Tetragonal AgSrN from first principles

AgSrN was modelled from LiSrN (P42/mmc) by replacing Li by Ag.

How was it computed?
The geometry is from PBE (VASP, 520 eV cutoff) under symmetry constraints. Values from the machine-learned potential PET-MAD-S 1.6 follow a separate relaxation.

Computing times, on virtual CPUs of a shared server
Method | k-points | One run
PBE (VASP) | 10×10×6 | 1.9 min on 1 CPU
TPSS (VASP) | 10×10×6 | 4.2 min on 2 CPUs
PET-MAD-S 1.6 | n/a | under 1 s on 1 CPU
One run is the wall time to compute the 6-atom cell from scratch, at fixed geometry with those k-points, plus any analysis of its bands, orbitals and charges, which differs between methods.

Where are the atoms?
data_AgSrN
_symmetry_space_group_name_H-M 'P42/mmc'
_symmetry_Int_Tables_number 131
_cell_length_a 4.1
_cell_length_b 4.1
_cell_length_c 7.212
_cell_angle_alpha 90
_cell_angle_beta 90
_cell_angle_gamma 90
loop_
_atom_site_label
_atom_site_fract_x
_atom_site_fract_y
_atom_site_fract_z
Ag1 0.5 0.5 0
N1 0 0.5 0
Sr1 0 0 0.25

Sr has 4 N at 2.73 Å.

What does the calculation predict?
Formation energy (eV/atom): PBE gives −0.235, PET-MAD-S 1.6 gives −0.345
Volume per atom (Å³): PBE gives 20.20, PET-MAD-S 1.6 gives 19.74
Bulk modulus (GPa): PBE gives 68, PET-MAD-S 1.6 gives 74
Shear modulus (GPa): PBE gives 34, PET-MAD-S 1.6 gives 38
Debye temperature from elasticity (K): PBE gives 297, PET-MAD-S 1.6 gives 313

It has no band gap in PBE.

What is known of its stability?
At 0 K, PET-MAD-S 1.6 finds no imaginary vibration in a supercell of 24 atoms.